Relaxed structures: Sc2GaAlN4

In Sc2GaAlN4, every Al atom was replaced by B or Y. Each began in the structure of Sc2GaAlN4, and the atoms and the lattice relaxed within its symmetry.

Sc2GaBN4 (Imm2), unstable to distortion according to a learned potential, relaxed in PBEsol (VASP):
{"group": "Imm2", "cell": {"a": 4.484, "b": 4.501, "c": 16.037}, "sites": [["B", "2a", 0, 0, 0.2471], ["B", "2a", 0, 0, 0.7542], ["Ga", "2a", 0, 0, 0.4878], ["Ga", "2b", 0, 0.5, 0.8706], ["N", "2a", 0, 0, 0.1498], ["N", "2a", 0, 0, 0.3486], ["N", "2a", 0, 0, 0.6591], ["N", "2a", 0, 0, 0.8517], ["N", "2b", 0, 0.5, 0.2477], ["N", "2b", 0, 0.5, 0.5012], ["N", "2b", 0, 0.5, 0.7596], ["N", "2b", 0, 0.5, 0.992], ["Sc", "2a", 0, 0, 0.9941], ["Sc", "2b", 0, 0.5, 0.1311], ["Sc", "2b", 0, 0.5, 0.3631], ["Sc", "2b", 0, 0.5, 0.6423]]}
